Relaxed structures: Sn3GeSi2N8

One point defect at a time was put into Sn3GeSi2N8: N vacancy (site 3 of 8); Ge-on-Si antisite (site 2 of 2); Li interstitial. The perfect cell has 28 atoms. Its lattice was held, and the atoms relaxed.

Sn3GeSi2N8 (Pm), relaxed in PBE (VASP):
{"group": "Pm", "cell": {"a": 8.124, "b": 3.198, "c": 8.365, "beta": 117.93}, "sites": [["Ge", "1a", 0.5931, 0, 0.7574], ["N", "1a", 0.0034, 0, 0.7134], ["N", "1a", 0.3163, 0, 0.2673], ["N", "1a", 0.3454, 0, 0.7037], ["N", "1a", 0.7455, 0, 0.0034], ["N", "1b", 0.0103, 0.5, 0.3788], ["N", "1b", 0.3084, 0.5, 0.9757], ["N", "1b", 0.6329, 0.5, 0.3139], ["N", "1b", 0.6337, 0.5, 0.6648], ["Si", "1a", 0.2436, 0, 0.8464], ["Si", "1b", 0.3905, 0.5, 0.2149], ["Sn", "1a", 0.1829, 0, 0.428], ["Sn", "1b", 0.7523, 0.5, 0.1497], ["Sn", "1b", 0.8417, 0.5, 0.5826]]}

A neutral N vacancy (site 3 of 8) in Sn3GeSi2N8 (Pm), 28-atom cell, spin-polarized, relaxed in PBE (VASP):
27
Lattice="0 -6.3965 0 8.1238 0 0.0807 -3.9915 3.1982 7.3511" pbc="T T T"
N 6.02 -3.198 0.079
N 6.065 0 0.097
Sn 5.502 -4.799 1.165
Sn 5.502 -1.598 1.165
Si 2.314 -4.79 1.624
Si 2.314 -1.606 1.624
N 1.475 -3.198 1.981
N 1.515 0 1.988
N 3.877 -4.746 2.344
N 3.877 -1.65 2.344
N -1.43 -4.809 2.79
N -1.43 -1.588 2.79
Sn -0.209 0 3.126
Sn -0.238 -3.198 3.181
Sn 4.535 -1.465 4.348
Sn 4.535 1.465 4.348
N 2.493 -1.594 4.946
N 2.493 1.594 4.946
N 0.004 -3.198 5.215
N -0.026 0 5.177
N 5.289 -3.198 5.277
Ge 1.815 -3.198 5.626
Ge 1.788 0 5.608
Si -1.422 -3.198 6.212
Si -1.317 0 6.316
N -1.395 -1.605 7.2
N -1.395 1.605 7.2

A neutral Ge-on-Si antisite (site 2 of 2) in Sn3GeSi2N8 (Pm), 28-atom cell, relaxed in PBE (VASP):
28
Lattice="0 -6.3965 0 8.1238 0 0.0807 -3.9915 3.1982 7.3511" pbc="T T T"
N 6.054 -3.186 0.079
N 6.054 -0.012 0.079
Sn 5.544 -4.797 1.147
Sn 5.467 -1.599 1.145
Ge 2.286 -4.797 1.646
Si 2.285 -1.599 1.607
N 1.422 -3.118 1.996
N 1.422 -0.08 1.996
N 3.963 -4.797 2.401
N 3.855 -1.599 2.352
N -1.408 -4.797 2.772
N -1.509 -1.599 2.808
Sn -0.267 -3.178 3.179
Sn -0.267 -0.02 3.179
Sn 4.54 -1.599 4.328
Sn 4.532 1.599 4.385
N 2.503 1.599 4.919
N 2.528 -1.599 4.954
N -2.8 -3.192 5.248
N 0.016 -3.203 5.198
N -2.8 -0.006 5.248
N 0.016 0.005 5.198
Ge 1.814 -3.196 5.607
Ge 1.814 -0.002 5.607
Si -1.377 -3.2 6.234
Si -1.377 0.002 6.234
N -1.336 -1.599 7.145
N -1.368 1.599 7.194

A neutral Li interstitial in Sn3GeSi2N8 (Pm), 28-atom cell, relaxed in PBE (VASP):
29
Lattice="0 -6.3965 0 8.1238 0 0.0807 -3.9915 3.1982 7.3511" pbc="T T T"
N 6.173 -6.362 0.107
N 6.076 -3.162 0.131
Sn 5.467 -4.766 1.189
Sn 5.466 -1.56 1.19
Si 2.28 -4.754 1.598
Si 2.28 -1.569 1.598
N 1.359 0.036 1.82
N 1.465 -3.162 1.943
N 3.828 -4.798 2.373
N 3.827 -1.52 2.374
N -1.531 -4.751 2.876
N -1.531 -1.574 2.876
Sn -0.246 -3.162 3.155
Sn -0.272 0.036 3.234
Sn 4.551 -1.573 4.357
Sn 4.551 1.643 4.356
N 2.513 -1.561 4.963
N 2.513 1.632 4.962
N -0.002 -3.163 5.218
N -2.837 0.036 5.312
N 0.012 0.036 5.265
N -2.91 -3.163 5.469
Ge 1.797 -3.163 5.608
Ge 1.815 0.036 5.651
Si -1.355 -3.162 6.275
Si -1.396 0.036 6.271
N -1.372 -1.562 7.207
N -1.372 1.634 7.207
Li -3.879 -3.17 7.322
